Relaxed structures: CaCu2Al

In CaCu2Al, every Cu atom was replaced by Zn or Au. Each began in the structure of CaCu2Al, and the atoms and the lattice relaxed within its symmetry.

CaCu2Al (R-3m), relaxed in WC (SIESTA):
{"group": "R-3m", "cell": {"a": 4.225, "c": 14.715}, "sites": [["Al", "3b", 0, 0, 0.5], ["Ca", "3a", 0, 0, 0], ["Cu", "6c", 0, 0, 0.1932]]}

CaZn2Al (R-3m), relaxed in PBEsol (our DFT code):
{"group": "R-3m", "cell": {"a": 4.3, "c": 15.186}, "sites": [["Al", "3b", 0, 0, 0.5], ["Ca", "3a", 0, 0, 0], ["Zn", "6c", 0, 0, 0.2082]]}

CaZn2Al (R-3m), relaxed in WC (SIESTA):
{"group": "R-3m", "cell": {"a": 4.315, "c": 15.185}, "sites": [["Al", "3b", 0, 0, 0.5], ["Ca", "3a", 0, 0, 0], ["Zn", "6c", 0, 0, 0.208]]}

CaAu2Al (R-3m), relaxed in WC (SIESTA):
{"group": "R-3m", "cell": {"a": 4.487, "c": 14.574}, "sites": [["Al", "3b", 0, 0, 0.5], ["Au", "6c", 0, 0, 0.212], ["Ca", "3a", 0, 0, 0]]}

CaZn2Al (R-3m), held on the lattice of CaCu2Al, relaxed in r2SCAN (our DFT code):
{"group": "R-3m", "cell": {"a": 4.223, "c": 14.96}, "sites": [["Al", "3b", 0, 0, 0.5], ["Ca", "3a", 0, 0, 0], ["Zn", "6c", 0, 0, 0.2082]]}

CaZn2Al (R-3m), held on the lattice of CaCu2Al, relaxed in PBEsol (our DFT code):
{"group": "R-3m", "cell": {"a": 4.205, "c": 14.747}, "sites": [["Al", "3b", 0, 0, 0.5], ["Ca", "3a", 0, 0, 0], ["Zn", "6c", 0, 0, 0.2101]]}

CaZn2Al (R-3m), held on the lattice of CaCu2Al, relaxed in WC (SIESTA):
{"group": "R-3m", "cell": {"a": 4.225, "c": 14.715}, "sites": [["Al", "3b", 0, 0, 0.5], ["Ca", "3a", 0, 0, 0], ["Zn", "6c", 0, 0, 0.2109]]}
